Relaxed structures: AgTaO3

Biaxial strain was applied to AgTaO3 in the (010) plane. Positive strain is tensile. The atoms and the rest of the lattice relaxed, so that the only stress is the imposed one.

AgTaO3 (C2/m), relaxed in r2SCAN:
{"group": "C2/m", "cell": {"a": 9.524, "b": 8.348, "c": 7.215, "beta": 94.07}, "sites": [["Ag", "4g", 0, 0.1933, 0], ["Ag", "4i", 0.2371, 0, 0.2064], ["O", "4i", 0.1262, 0, 0.4496], ["O", "4i", 0.1644, 0.5, 0.0405], ["O", "8j", 0.109, 0.1695, 0.7449], ["O", "8j", 0.1253, 0.3394, 0.3917], ["Ta", "4h", 0, 0.2011, 0.5], ["Ta", "4i", 0.2422, 0.5, 0.2768]]}

AgTaO3 (C2/m), relaxed in PBEsol:
{"group": "C2/m", "cell": {"a": 9.521, "b": 8.411, "c": 7.204, "beta": 92.52}, "sites": [["Ag", "4g", 0, 0.1762, 0], ["Ag", "4i", 0.2315, 0, 0.2022], ["O", "4i", 0.1274, 0, 0.4493], ["O", "4i", 0.1721, 0.5, 0.0436], ["O", "8j", 0.1039, 0.1676, 0.7439], ["O", "8j", 0.1278, 0.3393, 0.3943], ["Ta", "4h", 0, 0.2006, 0.5], ["Ta", "4i", 0.2451, 0.5, 0.2802]]}

AgTaO3 (C2/m), -1.6% biaxial strain in the (010) plane, relaxed in r2SCAN:
{"group": "C2/m", "cell": {"a": 9.371, "b": 8.489, "c": 7.099, "beta": 94.07}, "sites": [["Ag", "4g", 0, 0.1902, 0], ["Ag", "4i", 0.2426, 0, 0.2079], ["O", "4i", 0.1274, 0, 0.4486], ["O", "4i", 0.1553, 0.5, 0.038], ["O", "8j", 0.111, 0.167, 0.7472], ["O", "8j", 0.124, 0.3392, 0.3921], ["Ta", "4h", 0, 0.1986, 0.5], ["Ta", "4i", 0.2383, 0.5, 0.2753]]}

AgTaO3 (C2/m), -1.6% biaxial strain in the (010) plane, relaxed in PBEsol:
{"group": "C2/m", "cell": {"a": 9.369, "b": 8.541, "c": 7.089, "beta": 92.52}, "sites": [["Ag", "4g", 0, 0.1745, 0], ["Ag", "4i", 0.2377, 0, 0.2031], ["O", "4i", 0.1285, 0, 0.4481], ["O", "4i", 0.1603, 0.5, 0.0413], ["O", "8j", 0.1065, 0.1655, 0.7461], ["O", "8j", 0.1264, 0.339, 0.3945], ["Ta", "4h", 0, 0.198, 0.5], ["Ta", "4i", 0.2407, 0.5, 0.2779]]}

AgTaO3 (C2/m), -0.8% biaxial strain in the (010) plane, relaxed in r2SCAN:
{"group": "C2/m", "cell": {"a": 9.447, "b": 8.417, "c": 7.157, "beta": 94.07}, "sites": [["Ag", "4g", 0, 0.1918, 0], ["Ag", "4i", 0.2399, 0, 0.2072], ["O", "4i", 0.1268, 0, 0.4491], ["O", "4i", 0.1597, 0.5, 0.0392], ["O", "8j", 0.11, 0.1682, 0.7461], ["O", "8j", 0.1246, 0.3393, 0.3919], ["Ta", "4h", 0, 0.1998, 0.5], ["Ta", "4i", 0.2403, 0.5, 0.2759]]}

AgTaO3 (C2/m), -0.8% biaxial strain in the (010) plane, relaxed in PBEsol:
{"group": "C2/m", "cell": {"a": 9.445, "b": 8.474, "c": 7.146, "beta": 92.52}, "sites": [["Ag", "4g", 0, 0.1754, 0], ["Ag", "4i", 0.2346, 0, 0.2027], ["O", "4i", 0.128, 0, 0.4487], ["O", "4i", 0.1662, 0.5, 0.0424], ["O", "8j", 0.1052, 0.1666, 0.745], ["O", "8j", 0.1271, 0.3392, 0.3944], ["Ta", "4h", 0, 0.1993, 0.5], ["Ta", "4i", 0.2429, 0.5, 0.279]]}

AgTaO3 (C2/m), +0.8% biaxial strain in the (010) plane, relaxed in r2SCAN:
{"group": "C2/m", "cell": {"a": 9.6, "b": 8.283, "c": 7.272, "beta": 94.07}, "sites": [["Ag", "4g", 0, 0.1943, 0], ["Ag", "4i", 0.2343, 0, 0.2056], ["O", "4i", 0.1256, 0, 0.45], ["O", "4i", 0.1691, 0.5, 0.042], ["O", "8j", 0.1081, 0.1707, 0.7435], ["O", "8j", 0.1259, 0.3394, 0.3916], ["Ta", "4h", 0, 0.2023, 0.5], ["Ta", "4i", 0.244, 0.5, 0.2778]]}

AgTaO3 (C2/m), +0.8% biaxial strain in the (010) plane, relaxed in PBEsol:
{"group": "C2/m", "cell": {"a": 9.597, "b": 8.349, "c": 7.261, "beta": 92.52}, "sites": [["Ag", "4g", 0, 0.177, 0], ["Ag", "4i", 0.2285, 0, 0.2017], ["O", "4i", 0.1268, 0, 0.4498], ["O", "4i", 0.178, 0.5, 0.045], ["O", "8j", 0.1027, 0.1687, 0.7426], ["O", "8j", 0.1284, 0.3394, 0.3941], ["Ta", "4h", 0, 0.202, 0.5], ["Ta", "4i", 0.2471, 0.5, 0.2814]]}

AgTaO3 (C2/m), +1.6% biaxial strain in the (010) plane, relaxed in r2SCAN:
{"group": "C2/m", "cell": {"a": 9.676, "b": 8.221, "c": 7.33, "beta": 94.07}, "sites": [["Ag", "4g", 0, 0.1952, 0], ["Ag", "4i", 0.2316, 0, 0.2048], ["O", "4i", 0.1249, 0, 0.4504], ["O", "4i", 0.1739, 0.5, 0.0435], ["O", "8j", 0.1073, 0.1719, 0.7421], ["O", "8j", 0.1264, 0.3394, 0.3913], ["Ta", "4h", 0, 0.2035, 0.5], ["Ta", "4i", 0.2457, 0.5, 0.279]]}

AgTaO3 (C2/m), +1.6% biaxial strain in the (010) plane, relaxed in PBEsol:
{"group": "C2/m", "cell": {"a": 9.673, "b": 8.291, "c": 7.319, "beta": 92.52}, "sites": [["Ag", "4g", 0, 0.1775, 0], ["Ag", "4i", 0.2254, 0, 0.201], ["O", "4i", 0.1262, 0, 0.4502], ["O", "4i", 0.184, 0.5, 0.0465], ["O", "8j", 0.1016, 0.1697, 0.7413], ["O", "8j", 0.1289, 0.3395, 0.3939], ["Ta", "4h", 0, 0.2033, 0.5], ["Ta", "4i", 0.249, 0.5, 0.2829]]}

AgTaO3 (C2/m), +1.6% biaxial strain in the (010) plane, other dimensions held, relaxed in r2SCAN:
{"group": "C2/m", "cell": {"a": 9.676, "b": 8.348, "c": 7.33, "beta": 94.07}, "sites": [["Ag", "4g", 0, 0.1879, 0], ["Ag", "4i", 0.2316, 0, 0.2036], ["O", "4i", 0.1251, 0, 0.4492], ["O", "4i", 0.1765, 0.5, 0.0462], ["O", "8j", 0.107, 0.1687, 0.741], ["O", "8j", 0.1256, 0.3393, 0.3928], ["Ta", "4h", 0, 0.2026, 0.5], ["Ta", "4i", 0.2447, 0.5, 0.2829]]}

AgTaO3 (C2/m), +1.6% biaxial strain in the (010) plane, other dimensions held, relaxed in PBEsol:
{"group": "C2/m", "cell": {"a": 9.673, "b": 8.411, "c": 7.319, "beta": 92.52}, "sites": [["Ag", "4g", 0, 0.1738, 0], ["Ag", "4i", 0.2248, 0, 0.1995], ["O", "4i", 0.1263, 0, 0.4492], ["O", "4i", 0.1867, 0.5, 0.0492], ["O", "8j", 0.1014, 0.1668, 0.7401], ["O", "8j", 0.1282, 0.3394, 0.3952], ["Ta", "4h", 0, 0.2025, 0.5], ["Ta", "4i", 0.2482, 0.5, 0.2869]]}
